Relaxed structures: PdIn6

One point defect at a time was put into PdIn6: In-on-Pd antisite; Pd-on-In antisite (site 3 of 3); In interstitial. The perfect cell has 28 atoms. Its lattice was held, and the atoms relaxed.

A neutral In-on-Pd antisite in PdIn6 (P4/mmm), 28-atom cell, relaxed in r2SCAN:
{"group": "I4/mmm", "cell": {"a": 9.064, "c": 16.734}, "sites": [["In", "2a", 0, 0, 0], ["In", "4d", 0, 0.5, 0.25], ["In", "4e", 0, 0, 0.2508], ["In", "8f", 0.25, 0.25, 0.25], ["In", "16n", 0, 0.2469, 0.4034], ["In", "16n", 0, 0.2636, 0.1057], ["Pd", "2b", 0, 0, 0.5], ["Pd", "4c", 0, 0.5, 0]]}

A neutral In-on-Pd antisite in PdIn6 (P4/mmm), 28-atom cell, relaxed in PBEsol:
{"group": "I4/mmm", "cell": {"a": 9.028, "c": 16.482}, "sites": [["In", "2a", 0, 0, 0], ["In", "4d", 0, 0.5, 0.25], ["In", "4e", 0, 0, 0.2497], ["In", "8f", 0.25, 0.25, 0.25], ["In", "16n", 0, 0.247, 0.4026], ["In", "16n", 0, 0.2632, 0.1057], ["Pd", "2b", 0, 0, 0.5], ["Pd", "4c", 0, 0.5, 0]]}

A neutral Pd-on-In antisite (site 3 of 3) in PdIn6 (P4/mmm), 28-atom cell, relaxed in r2SCAN:
28
Lattice="0 9.064 0 -9.064 0 0 4.532 4.532 8.3669" pbc="T T T"
Pd -4.532 4.489 0.286
Pd -4.532 9.107 0.286
In 0 6.798 1.441
In -7.068 4.107 1.488
In -1.996 4.107 1.488
In -7.068 9.489 1.488
In -1.996 9.489 1.488
In -4.532 6.798 1.769
In -4.532 2.266 1.888
Pd 0 2.266 2.411
In -2.169 6.798 4.04
In 2.169 6.798 4.04
In -4.532 4.579 4.081
In 0 4.567 4.101
In -4.532 9.017 4.081
In 0 9.029 4.101
In -2.175 11.33 4.344
In 2.175 11.33 4.344
In -4.532 11.33 6.53
In -4.532 6.798 6.63
In -2.107 4.536 6.687
In 2.107 4.536 6.687
In -2.107 9.06 6.687
In 2.107 9.06 6.687
In 0 6.798 6.902
In 0 11.33 7.019
Pd -4.532 4.494 8.071
Pd -4.532 9.102 8.071

A neutral Pd-on-In antisite (site 3 of 3) in PdIn6 (P4/mmm), 28-atom cell, relaxed in PBEsol:
28
Lattice="0 9.0277 0 -9.0277 0 0 4.5139 4.5139 8.2412" pbc="T T T"
Pd -4.514 4.496 0.194
Pd -4.514 9.046 0.194
In -6.956 4.157 1.509
In -2.072 4.157 1.509
In 0 6.771 1.517
In -6.956 9.385 1.509
In -2.072 9.385 1.509
In -4.514 6.771 1.719
In -4.514 2.257 1.785
Pd 0 2.257 2.062
In 0 4.361 4.012
In 0 9.181 4.012
In -4.514 4.677 4.089
In -2.039 6.771 4.055
In 2.039 6.771 4.055
In -4.514 8.865 4.089
In -6.713 11.285 4.179
In -2.315 11.285 4.179
In -4.514 11.285 6.511
In -2.144 4.5 6.577
In 2.144 4.5 6.577
In -2.144 9.042 6.577
In 2.144 9.042 6.577
In -4.514 6.771 6.72
In 0 6.771 6.732
In 0 11.285 6.794
Pd -4.514 4.471 8.067
Pd -4.514 9.071 8.067

A neutral In interstitial in PdIn6 (P4/mmm), 28-atom cell, relaxed in r2SCAN:
{"group": "I4/mmm", "cell": {"a": 9.064, "c": 16.734}, "sites": [["In", "2a", 0, 0, 0], ["In", "4d", 0, 0.5, 0.25], ["In", "4e", 0, 0, 0.2569], ["In", "8f", 0.25, 0.25, 0.25], ["In", "16n", 0, 0.2425, 0.4065], ["In", "16n", 0, 0.2739, 0.1065], ["Pd", "8h", 0.2412, 0.2412, 0]]}

A neutral In interstitial in PdIn6 (P4/mmm), 28-atom cell, relaxed in PBEsol:
{"group": "I4/mmm", "cell": {"a": 9.028, "c": 16.482}, "sites": [["In", "2b", 0, 0, 0.5], ["In", "4d", 0, 0.5, 0.25], ["In", "4e", 0, 0, 0.2523], ["In", "8f", 0.25, 0.25, 0.25], ["In", "16n", 0, 0.2408, 0.0954], ["In", "16n", 0, 0.2753, 0.3947], ["Pd", "8h", 0.2432, 0.2432, 0.5]]}
